Tetragonal HfCo2Sn from first principles

This crystal was built from HfCo2Sn (Fm-3m) by rearranging the Sn and Hf atoms into a pattern of space group P42/mmc.

We optimised the atoms and lattice with plane-wave PBEsol in VASP, keeping the symmetry. For comparison we relaxed it with the machine-learned potential PET-OMat-S.

Computing times, on virtual CPUs of a shared Intel Xeon server
Method | k-points | One run
PBEsol (VASP) | 5×5×5 | not given
r2SCAN (VASP) | 5×5×5 | not given
PET-OMat-S | n/a | under 1 s on 1 CPU
PBEsol+DMFT (w2dynamics) | 6×6×6 | 12 min on 8 CPUs
One run is the wall time to compute the 16-atom cell from scratch, at fixed geometry with those k-points, plus any analysis of its bands, orbitals and charges, which differs between methods. DMFT's k-points and times are for primitive cells, which can have fewer atoms, and one run covers its bands and all the iterations of its loop.

The anisotropy is the energy with the spins across an axis, as a mean over such directions, less that with them along it. Here that axis is the crystal's main axis of symmetry. It is the spin-orbit part alone, with no dipolar or shape energy, for a perfectly ordered crystal at 0 K, from the magnetic force theorem on a finer k-mesh than the one listed (in the first method, 11×11×10). In tests on 17 metals, PBEsol gave the measured sign for 16, but came within a factor of two for only 10. Bulk HfCo2Sn (P42/mmc order) was computed with parallel spins. At its relaxed geometry under PBEsol, one antiparallel start ends within 15 meV per magnetic atom, so the true order is left open.

The crystal is tetragonal (P42/mmc). Its primitive cell in POSCAR format:
HfCo2Sn
1.0
0 0 6.1808
0 -6.1808 0
6.2197 0 0
Co Sn Hf
8 4 4
Direct
0.2454 0.7454 0.25
0.2454 0.2546 0.75
0.7546 0.7454 0.75
0.7546 0.2546 0.25
0.7546 0.2546 0.75
0.7546 0.7454 0.25
0.2454 0.2546 0.25
0.2454 0.7454 0.75
0.5 0.5 0.5
0.5 0 0
0 0 0
0.5 0 0.5
0 0.5 0
0 0 0.5
0 0.5 0.5
0.5 0.5 0

Formation energy (eV/atom): PBEsol gives −0.278, PET-OMat-S gives −0.249
Spin moment per atom (μB): PBEsol gives 0.30
Volume per atom (Å³): PBEsol gives 14.85, PET-OMat-S gives 15.59
Magnetocrystalline anisotropy (positive for an easy axis), in meV/atom: PBEsol gives −0.053

It has no band gap in PBEsol, and the states at the Fermi level are mainly Co d. With 6×6×6 k-points in place of 5×5×5, PBEsol gives a spin moment per atom of 0.27 μB. r2SCAN in the program VASP disagrees on the spin moment per atom, giving 0.50 μB. Dynamical mean-field theory (PBEsol+DMFT in w2dynamics; U = 7.3 eV and J = 0.88 eV on Co d) describes the paramagnet at 600 K. Such results depend on U and J. The paramagnet is a Fermi liquid. It has a mass enhancement of 1.6 and no large unscreened d moment.

A sample of this composition has been made, with a cell that fits Fm-3m (Difalco et al., 2020).

At 0 K, PET-OMat-S finds no imaginary vibration at the zone centre. In PBEsol another ordering, of space group Fm-3m, lies 168 meV/atom lower.